Computed properties of Ti2PdSi2 (Immm)

This crystal was derived from Zr2PdSi2 (Immm) by replacing Zr by Ti.

How was it computed?
Our DFT code relaxed the cell in r2SCAN, with our DFT code's soft PAW datasets, plane waves to 500 eV, Gaussian smearing of 0.1 eV. A copy was also relaxed with the hybrid HSE06 (our DFT code), PBEsol (our DFT code) and the machine-learned potential PET-OMat-S.

Computing times, on virtual CPUs of a shared AMD EPYC server
Method | k-points | One run
r2SCAN (our DFT code) | 11×11×11 | 66 s on 1 CPU
PBEsol (our DFT code) | 11×11×11 | 50 s on 1 CPU
mBEEF (VASP) | 11×11×11 | not given
r2SCAN+SOC (our DFT code) | 11×11×11 | 58 s on 2 CPUs
HSE06 (our DFT code) | 9×9×9 | 36 s on 6 CPUs
PET-OMat-S | n/a | under 1 s on 1 CPU
PBEsol+DMFT (w2dynamics) | 10×10×10 | not given
One run is the wall time to compute the 5-atom cell from scratch, at fixed geometry with those k-points, plus any analysis of its bands, orbitals and charges, which differs between methods. DMFT's k-points and times are for primitive cells, which can have fewer atoms, and one run covers its bands and all the iterations of its loop.

HSE06 tends to make a metal's bands too wide and its moments too large, so a GGA is often nearer to measurement. The density of states is a broadened average over interpolated bands, and can be 20% or more from the value at the Fermi level itself.

Where are the atoms?
The crystal is orthorhombic (Immm). Its primitive cell in POSCAR format:
Ti2PdSi2
1.0
-1.88 2.6177 3.7896
1.88 -2.6177 3.7896
1.88 2.6177 -3.7896
Si Ti Pd
2 2 1
Direct
0.2799 0 0.2799
0.7201 0 0.7201
0.3017 0.3017 0
0.6983 0.6983 0
0 0.5 0.5

What does the calculation predict?
Property | r2SCAN | HSE06 | PBEsol | PET-OMat-S
Formation energy (eV/atom) | −0.769 | −0.821 | −0.817 | −0.753
Volume per atom (Å³) | 14.92 | 14.79 | 14.69 | 15.10
Bulk modulus (GPa) | n/a | 170 | 167 | 150
Density of states at E_F (states/eV per atom) | 0.70 | 0.54 | 0.73 | n/a
Shear modulus (GPa) | n/a | 93 | 93 | 81
Debye temperature from elasticity (K) | n/a | 540 | 540 | 507
Highest phonon at Γ (cm⁻¹) | 503 | 507 | 508 | 478

It has no band gap in r2SCAN, and the states at the Fermi level are mainly Ti d. It has none in HSE06 either. Dynamical mean-field theory (PBEsol+DMFT in w2dynamics; U = 5.1 eV and J = 0.7 eV on Pd d; U = 3.7 eV and J = 0.57 eV on Ti d) describes the paramagnet at 600 K. Such results depend on U and J. The paramagnet is a Fermi liquid. It has a mass enhancement of 1.2 and no large unscreened d moment.

What is known of its stability?
At 0 K, r2SCAN finds no imaginary vibration at the zone centre.